Orthorhombic Sr2ZnO3 from first principles

Sr2ZnO3 was built from Sr2CdO3 (Imm2) by replacing Cd by Zn.

Method
We optimised the atoms and lattice with plane-wave HSE06 in VASP, keeping the symmetry. For comparison we relaxed it with r2SCAN (VASP).

Computing times, on virtual CPUs of a shared Intel Xeon server
Method | k-points | One run
HSE06 (VASP) | 5×5×5 | 5.5 min on 16 CPUs
r2SCAN (VASP) | 7×7×7 | 4.9 min on 1 CPU
HLE17 (VASP) | 7×7×7 | 7.8 min on 1 CPU
r2SCANh (VASP) | 4×4×4 | 4.6 min on 4 CPUs
One run is the wall time to compute the 6-atom cell from scratch, at fixed geometry with those k-points, plus any analysis of its bands, orbitals and charges, which differs between methods. Semilocal runs correct the energies, forces and stresses of HSE06 (VASP) for a coarse k-mesh, and a single run's time leaves them out.

An atom moved by 1.2 Å as the cell relaxed, so its bonds may not be those that it was built with. The cell's proportions changed by 28% as it relaxed. For the thermal conductivity, force constants were fitted to randomly displaced supercells, with k-meshes of their own, for the phonons' Boltzmann equation with three-phonon, four-phonon and isotope scattering. The crystal is perfect, ordered and at its 0 K volume, and conduction and scattering by electrons are left out. With r2SCAN or PBEsol, half of about 90 measured crystals came within a fifth and nine in ten within a factor of 2, not counting the softest and most anharmonic, for which no value is given. Heat that tunnels between modes is added, by Wigner's formula. Where no program gave Born charges under r2SCAN, PBEsol's were used, which in eleven tests changed a value by up to 4%. A random alloy can conduct several times less than an ordered one, and tens of times less if its masses differ widely. The HSE06 k-mesh is coarse, which can put its gap about 0.05 eV off.

Structure
The crystal is orthorhombic (Imm2). Its primitive cell in JSON:
{"lattice_angstrom": [[-3.9543, 0.0, 0.0], [0.0, 0.0, -3.5496], [1.9772, -6.5082, -1.7748]], "species": ["O", "O", "O", "Sr", "Sr", "Zn"], "fractional": [[0.5, 0.1724, 0.0], [0.8437, 0.1843, 0.6875], [0.1563, 0.8717, 0.3125], [0.6516, 0.4337, 0.3031], [0.3484, 0.7368, 0.6969], [0.0, 0.0881, 0.0]]}

Properties
Band gap (eV): HSE06 gives 2.79, r2SCAN gives 1.60
Formation energy (eV/atom): HSE06 gives −2.288, r2SCAN gives −2.484
Volume per atom (Å³): HSE06 gives 15.23, r2SCAN gives 15.05
Mean lattice thermal conductivity at 300 K (W/(m K)): r2SCAN gives 4.96

In HSE06 the gap is indirect.

Stability
At 0 K, PBEsol in the program VASP finds no imaginary vibration at the zone centre. The machine-learned potential SevenNet-l3i5+D3(BJ) relaxes the crystal into a higher symmetry, or very nearly so.